Monoclinic La6Ru2Zn from first principles

The starting structure is a calculated one from the Alexandria database (agm003498137).

Method
We optimised the atoms and lattice with plane-wave r2SCAN in our DFT code, keeping the symmetry. We then ran the hybrid HSE06 (our DFT code) on the result. For comparison we relaxed it with PBEsol (our DFT code) and the machine-learned potential MACE-MPA-0.

Computing times, on virtual CPUs of a shared AMD EPYC server
Method | k-points | One run
r2SCAN (our DFT code) | 7×7×4 | 96 s on 2 CPUs
PBEsol (our DFT code) | 7×7×4 | 94 s on 1 CPU
HSE06 (our DFT code) | 7×7×4 | 3.7 min on 8 CPUs
MACE-MPA-0 | n/a | under 1 s on 1 CPU
One run is the wall time to compute the 9-atom cell from scratch, at fixed geometry with those k-points, plus any analysis of its bands, orbitals and charges, which differs between methods.

HSE06 tends to make a metal's bands too wide and its moments too large, so a GGA is often nearer to measurement. The density of states is a broadened average over interpolated bands, and can be 20% or more from the value at the Fermi level itself.

Properties
Property | r2SCAN | HSE06 | PBEsol | MACE-MPA-0
Formation energy (eV/atom) | −0.254 | n/a | −0.197 | −0.219
Volume per atom (Å³) | 28.13 | n/a | 26.36 | 28.63
Bulk modulus (GPa) | n/a | n/a | 41 | 34
Density of states at E_F (states/eV per atom) | 0.95 | 0.82 | 0.98 | n/a
Shear modulus (GPa) | n/a | n/a | 17 | 15
Debye temperature from elasticity (K) | n/a | n/a | 165 | 159
Highest phonon at Γ (cm⁻¹) | n/a | n/a | 160 | 145

It has no band gap in r2SCAN. It has none in HSE06 either. r2SCAN in the program GPAW has no result, as it didn't converge within the allowed steps.

Stability
At 0 K, PBEsol finds no imaginary vibration at the zone centre, though MACE-MPA-0 finds a vibration that is very soft or unstable.

Structure
Monoclinic, C2/m (No. 12), with a = 10.473 Å, b = 5.303 Å, c = 9.243 Å, β = 99.5°
Zn 2a (0, 0, 0)
Ru 4i (0.2734, 0, 0.622)
La 4i (0.0652, 0, 0.342), 4i (0.6907, 0, 0.114), 4i (0.3816, 0, 0.337)